Computed properties of Pt4Ni4Ge3Ti5 (Pm)

Pt4Ni4Ge3Ti5 was derived from Pt4Ni4Ge3Si5 (Pm; itself made from NiSi by substitution) by replacing Si by Ti.

How was it computed?
PBEsol: plane-wave DFT, gave the structure
MACE-MPA-0: machine-learned potential, relaxed for itself

Computing times, on virtual CPUs of a shared Intel Xeon (Granite Rapids) server
Method | k-points | One run
PBEsol | 5×8×2 | 1.7 min on 4 CPUs
MACE-MPA-0 | n/a | under 1 s on 1 CPU
One run is the wall time to compute the 16-atom cell from scratch, at fixed geometry with those k-points, plus any analysis of its bands, orbitals and charges, which differs between methods.

The cell's proportions changed by 44% as it relaxed. The density of states is a broadened average over interpolated bands, and can be 20% or more from the value at the Fermi level itself. The properties listed below are for a state with no moment on Ni.

Where are the atoms?
The crystal is monoclinic (Pm). Its primitive cell in fractional coordinates:
a, b, c = 4.951, 4.353, 10.448 Å; α, β, γ = 90°, 86.06°, 90°
Ti 0.1665 0.5 0.6699
Ti 0.8982 0 0.8129
Ti 0.3837 0 0.9391
Ti 0.832 0 0.3286
Ti 0.6348 0.5 0.0691
Ni 0.9547 0 0.5735
Ni 0.0879 0.5 0.9274
Ni 0.5383 0.5 0.337
Ni 0.0367 0.5 0.4099
Ge 0.6787 0.5 0.5594
Ge 0.1085 0.5 0.1831
Ge 0.3298 0 0.4369
Pt 0.4441 0 0.6759
Pt 0.5994 0.5 0.8211
Pt 0.3962 0 0.1914
Pt 0.9103 0 0.0648

What does the calculation predict?
Formation energy (eV/atom): PBEsol gives −0.632, MACE-MPA-0 gives −0.592
Volume per atom (Å³): PBEsol gives 14.04, MACE-MPA-0 gives 14.62
Bulk modulus (GPa): MACE-MPA-0 gives 141
Density of states within 0.4 eV of E_F (states/eV per atom): PBEsol gives 0.64

It has no band gap in PBEsol.

What is known of its stability?
At 0 K, MACE-MPA-0 finds no imaginary vibration in a supercell of 64 atoms.